Relaxed structures: HfSiO4

A uniaxial stress strained HfSiO4 along [001]. Positive strain is tensile. The atoms and the rest of the lattice relaxed, so that the only stress is the imposed one.

HfSiO4 (I41/amd), relaxed in PBEsol+SOC (our DFT code):
{"group": "I4_1/amd", "origin": 2, "cell": {"a": 6.58, "c": 5.966}, "sites": [["Hf", "4b", 0, 0.25, 0.375], ["O", "16h", 0, 0.0652, 0.6931], ["Si", "4a", 0, 0.25, 0.875]]}

HfSiO4 (I41/amd), relaxed in SCAN+rVV10 (VASP):
{"group": "I4_1/amd", "origin": 2, "cell": {"a": 6.523, "c": 5.953}, "sites": [["Hf", "4b", 0, 0.25, 0.375], ["O", "16h", 0, 0.0643, 0.6943], ["Si", "4a", 0, 0.25, 0.875]]}

HfSiO4 (I41/amd), relaxed in B3PW91 (VASP):
{"group": "I4_1/amd", "origin": 2, "cell": {"a": 6.57, "c": 5.961}, "sites": [["Hf", "4b", 0, 0.25, 0.375], ["O", "16h", 0, 0.0654, 0.6938], ["Si", "4a", 0, 0.25, 0.875]]}

HfSiO4 (I41/amd), +0.5% uniaxial strain along [001], relaxed in HSE06 (our DFT code):
{"group": "I4_1/amd", "origin": 2, "cell": {"a": 6.581, "c": 5.989}, "sites": [["Hf", "4b", 0, 0.25, 0.375], ["O", "16h", 0, 0.0659, 0.6946], ["Si", "4a", 0, 0.25, 0.875]]}

HfSiO4 (I41/amd), +0.5% uniaxial strain along [001], relaxed in PBEsol (VASP):
{"group": "I4_1/amd", "origin": 2, "cell": {"a": 6.552, "c": 5.99}, "sites": [["Hf", "4b", 0, 0.25, 0.375], ["O", "16h", 0, 0.0647, 0.6926], ["Si", "4a", 0, 0.25, 0.875]]}

HfSiO4 (I41/amd), +0.5% uniaxial strain along [001], relaxed in r2SCAN (our DFT code):
{"group": "I4_1/amd", "origin": 2, "cell": {"a": 6.572, "c": 6.001}, "sites": [["Hf", "4b", 0, 0.25, 0.375], ["O", "16h", 0, 0.0653, 0.6951], ["Si", "4a", 0, 0.25, 0.875]]}

HfSiO4 (I41/amd), +0.5% uniaxial strain along [001], relaxed in r2SCAN+rVV10 (our DFT code):
{"group": "I4_1/amd", "origin": 2, "cell": {"a": 6.555, "c": 5.996}, "sites": [["Hf", "4b", 0, 0.25, 0.375], ["O", "16h", 0, 0.065, 0.6951], ["Si", "4a", 0, 0.25, 0.875]]}

HfSiO4 (I41/amd), +0.5% uniaxial strain along [001], relaxed in SCAN+rVV10 (VASP):
{"group": "I4_1/amd", "origin": 2, "cell": {"a": 6.513, "c": 5.983}, "sites": [["Hf", "4b", 0, 0.25, 0.375], ["O", "16h", 0, 0.0643, 0.6945], ["Si", "4a", 0, 0.25, 0.875]]}

HfSiO4 (I41/amd), +0.5% uniaxial strain along [001], relaxed in B3PW91 (VASP):
{"group": "I4_1/amd", "origin": 2, "cell": {"a": 6.56, "c": 5.991}, "sites": [["Hf", "4b", 0, 0.25, 0.375], ["O", "16h", 0, 0.0653, 0.6941], ["Si", "4a", 0, 0.25, 0.875]]}

HfSiO4 (I41/amd), +1% uniaxial strain along [001], relaxed in HSE06 (our DFT code):
{"group": "I4_1/amd", "origin": 2, "cell": {"a": 6.571, "c": 6.019}, "sites": [["Hf", "4b", 0, 0.25, 0.375], ["O", "16h", 0, 0.0658, 0.6948], ["Si", "4a", 0, 0.25, 0.875]]}

HfSiO4 (I41/amd), +1% uniaxial strain along [001], relaxed in PBEsol (VASP):
{"group": "I4_1/amd", "origin": 2, "cell": {"a": 6.542, "c": 6.02}, "sites": [["Hf", "4b", 0, 0.25, 0.375], ["O", "16h", 0, 0.0646, 0.6928], ["Si", "4a", 0, 0.25, 0.875]]}

HfSiO4 (I41/amd), +1% uniaxial strain along [001], relaxed in r2SCAN (our DFT code):
{"group": "I4_1/amd", "origin": 2, "cell": {"a": 6.562, "c": 6.031}, "sites": [["Hf", "4b", 0, 0.25, 0.375], ["O", "16h", 0, 0.0652, 0.6953], ["Si", "4a", 0, 0.25, 0.875]]}

HfSiO4 (I41/amd), +1% uniaxial strain along [001], relaxed in r2SCAN+rVV10 (our DFT code):
{"group": "I4_1/amd", "origin": 2, "cell": {"a": 6.545, "c": 6.026}, "sites": [["Hf", "4b", 0, 0.25, 0.375], ["O", "16h", 0, 0.0649, 0.6953], ["Si", "4a", 0, 0.25, 0.875]]}

HfSiO4 (I41/amd), +1% uniaxial strain along [001], relaxed in SCAN+rVV10 (VASP):
{"group": "I4_1/amd", "origin": 2, "cell": {"a": 6.504, "c": 6.012}, "sites": [["Hf", "4b", 0, 0.25, 0.375], ["O", "16h", 0, 0.0642, 0.6948], ["Si", "4a", 0, 0.25, 0.875]]}

HfSiO4 (I41/amd), +1% uniaxial strain along [001], relaxed in B3PW91 (VASP):
{"group": "I4_1/amd", "origin": 2, "cell": {"a": 6.55, "c": 6.02}, "sites": [["Hf", "4b", 0, 0.25, 0.375], ["O", "16h", 0, 0.0652, 0.6943], ["Si", "4a", 0, 0.25, 0.875]]}

HfSiO4 (I41/amd), +1.5% uniaxial strain along [001], relaxed in HSE06 (our DFT code):
{"group": "I4_1/amd", "origin": 2, "cell": {"a": 6.561, "c": 6.049}, "sites": [["Hf", "4b", 0, 0.25, 0.375], ["O", "16h", 0, 0.0657, 0.6951], ["Si", "4a", 0, 0.25, 0.875]]}

HfSiO4 (I41/amd), +1.5% uniaxial strain along [001], relaxed in PBEsol (VASP):
{"group": "I4_1/amd", "origin": 2, "cell": {"a": 6.532, "c": 6.05}, "sites": [["Hf", "4b", 0, 0.25, 0.375], ["O", "16h", 0, 0.0645, 0.6931], ["Si", "4a", 0, 0.25, 0.875]]}

HfSiO4 (I41/amd), +1.5% uniaxial strain along [001], relaxed in r2SCAN (our DFT code):
{"group": "I4_1/amd", "origin": 2, "cell": {"a": 6.552, "c": 6.061}, "sites": [["Hf", "4b", 0, 0.25, 0.375], ["O", "16h", 0, 0.0651, 0.6956], ["Si", "4a", 0, 0.25, 0.875]]}

HfSiO4 (I41/amd), +1.5% uniaxial strain along [001], relaxed in PBEsol+SOC (our DFT code):
{"group": "I4_1/amd", "origin": 2, "cell": {"a": 6.55, "c": 6.055}, "sites": [["Hf", "4b", 0, 0.25, 0.375], ["O", "16h", 0, 0.065, 0.6938], ["Si", "4a", 0, 0.25, 0.875]]}

HfSiO4 (I41/amd), +1.5% uniaxial strain along [001], relaxed in r2SCAN+rVV10 (our DFT code):
{"group": "I4_1/amd", "origin": 2, "cell": {"a": 6.536, "c": 6.055}, "sites": [["Hf", "4b", 0, 0.25, 0.375], ["O", "16h", 0, 0.0648, 0.6956], ["Si", "4a", 0, 0.25, 0.875]]}

HfSiO4 (I41/amd), +1.5% uniaxial strain along [001], relaxed in SCAN+rVV10 (VASP):
{"group": "I4_1/amd", "origin": 2, "cell": {"a": 6.494, "c": 6.042}, "sites": [["Hf", "4b", 0, 0.25, 0.375], ["O", "16h", 0, 0.064, 0.6951], ["Si", "4a", 0, 0.25, 0.875]]}

HfSiO4 (I41/amd), +1.5% uniaxial strain along [001], relaxed in B3PW91 (VASP):
{"group": "I4_1/amd", "origin": 2, "cell": {"a": 6.54, "c": 6.05}, "sites": [["Hf", "4b", 0, 0.25, 0.375], ["O", "16h", 0, 0.0651, 0.6946], ["Si", "4a", 0, 0.25, 0.875]]}

HfSiO4 (I41/amd), +1.5% uniaxial strain along [001], other dimensions held, relaxed in HSE06 (our DFT code):
{"group": "I4_1/amd", "origin": 2, "cell": {"a": 6.591, "c": 6.049}, "sites": [["Hf", "4b", 0, 0.25, 0.375], ["O", "16h", 0, 0.0661, 0.6949], ["Si", "4a", 0, 0.25, 0.875]]}

HfSiO4 (I41/amd), +1.5% uniaxial strain along [001], other dimensions held, relaxed in PBEsol (VASP):
{"group": "I4_1/amd", "origin": 2, "cell": {"a": 6.561, "c": 6.05}, "sites": [["Hf", "4b", 0, 0.25, 0.375], ["O", "16h", 0, 0.0649, 0.6929], ["Si", "4a", 0, 0.25, 0.875]]}

HfSiO4 (I41/amd), +1.5% uniaxial strain along [001], other dimensions held, relaxed in r2SCAN (our DFT code):
{"group": "I4_1/amd", "origin": 2, "cell": {"a": 6.582, "c": 6.061}, "sites": [["Hf", "4b", 0, 0.25, 0.375], ["O", "16h", 0, 0.0655, 0.6954], ["Si", "4a", 0, 0.25, 0.875]]}

HfSiO4 (I41/amd), +1.5% uniaxial strain along [001], other dimensions held, relaxed in r2SCAN+rVV10 (our DFT code):
{"group": "I4_1/amd", "origin": 2, "cell": {"a": 6.565, "c": 6.055}, "sites": [["Hf", "4b", 0, 0.25, 0.375], ["O", "16h", 0, 0.0652, 0.6954], ["Si", "4a", 0, 0.25, 0.875]]}

HfSiO4 (I41/amd), +1.5% uniaxial strain along [001], other dimensions held, relaxed in SCAN+rVV10 (VASP):
{"group": "I4_1/amd", "origin": 2, "cell": {"a": 6.523, "c": 6.042}, "sites": [["Hf", "4b", 0, 0.25, 0.375], ["O", "16h", 0, 0.0644, 0.6949], ["Si", "4a", 0, 0.25, 0.875]]}

HfSiO4 (I41/amd), +1.5% uniaxial strain along [001], other dimensions held, relaxed in B3PW91 (VASP):
{"group": "I4_1/amd", "origin": 2, "cell": {"a": 6.57, "c": 6.05}, "sites": [["Hf", "4b", 0, 0.25, 0.375], ["O", "16h", 0, 0.0655, 0.6944], ["Si", "4a", 0, 0.25, 0.875]]}
